Relaxed structures: TaMnCoGa

In TaMnCoGa, a fraction x of the Ga atoms was replaced by Al. Every composition used one cell of 12 atoms with 3 of these sites, and the atoms and the lattice relaxed.

TaMnCoGa (F-43m), relaxed in r2SCAN:
{"group": "F-43m", "cell": {"a": 5.894}, "sites": [["Co", "4d", 0.25, 0.25, 0.75], ["Ga", "4b", 0, 0, 0.5], ["Mn", "4c", 0.25, 0.25, 0.25], ["Ta", "4a", 0, 0, 0]]}

TaMnCoGa (F-43m), relaxed in r2SCAN+rVV10:
{"group": "F-43m", "cell": {"a": 5.878}, "sites": [["Co", "4c", 0.25, 0.25, 0.25], ["Ga", "4b", 0, 0, 0.5], ["Mn", "4d", 0.25, 0.25, 0.75], ["Ta", "4a", 0, 0, 0]]}

Ta3Mn3Co3AlGa2 (Imm2), relaxed in PBEsol:
{"group": "Imm2", "cell": {"a": 4.152, "b": 12.458, "c": 5.873}, "sites": [["Al", "2b", 0, 0.5, 0.4996], ["Co", "2a", 0, 0, 0.752], ["Co", "4d", 0, 0.334, 0.749], ["Ga", "4d", 0, 0.1664, 0.5002], ["Mn", "2a", 0, 0, 0.2481], ["Mn", "4d", 0, 0.3341, 0.251], ["Ta", "2b", 0, 0.5, 0.9997], ["Ta", "4d", 0, 0.1672, 0.0002]]}

Ta3Mn3Co3AlGa2 (Imm2), relaxed in r2SCAN+rVV10:
{"group": "Imm2", "cell": {"a": 4.157, "b": 12.472, "c": 5.88}, "sites": [["Al", "2a", 0, 0, 0.5004], ["Co", "2b", 0, 0.5, 0.2478], ["Co", "4d", 0, 0.1659, 0.2511], ["Ga", "4d", 0, 0.3336, 0.4998], ["Mn", "2b", 0, 0.5, 0.7519], ["Mn", "4d", 0, 0.1659, 0.749], ["Ta", "2a", 0, 0, 0.0003], ["Ta", "4d", 0, 0.3328, 0.9998]]}

Ta3Mn3Co3Al2Ga (Imm2), relaxed in PBEsol:
{"group": "Imm2", "cell": {"a": 4.153, "b": 12.462, "c": 5.875}, "sites": [["Al", "4d", 0, 0.333, 0.4998], ["Co", "2b", 0, 0.5, 0.748], ["Co", "4d", 0, 0.1673, 0.751], ["Ga", "2a", 0, 0, 0.5003], ["Mn", "2b", 0, 0.5, 0.2518], ["Mn", "4d", 0, 0.1674, 0.2491], ["Ta", "2a", 0, 0, 0.0003], ["Ta", "4d", 0, 0.3339, 0.9998]]}

TaMnCoAl (F-43m), relaxed in r2SCAN:
{"group": "F-43m", "cell": {"a": 5.898}, "sites": [["Al", "4b", 0, 0, 0.5], ["Co", "4d", 0.25, 0.25, 0.75], ["Mn", "4c", 0.25, 0.25, 0.25], ["Ta", "4a", 0, 0, 0]]}

TaMnCoAl (F-43m), relaxed in PBEsol:
{"group": "F-43m", "cell": {"a": 5.876}, "sites": [["Al", "4b", 0, 0, 0.5], ["Co", "4d", 0.25, 0.25, 0.75], ["Mn", "4c", 0.25, 0.25, 0.25], ["Ta", "4a", 0, 0, 0]]}

TaMnCoAl (F-43m), relaxed in r2SCAN+rVV10:
{"group": "F-43m", "cell": {"a": 5.884}, "sites": [["Al", "4b", 0, 0, 0.5], ["Co", "4d", 0.25, 0.25, 0.75], ["Mn", "4c", 0.25, 0.25, 0.25], ["Ta", "4a", 0, 0, 0]]}
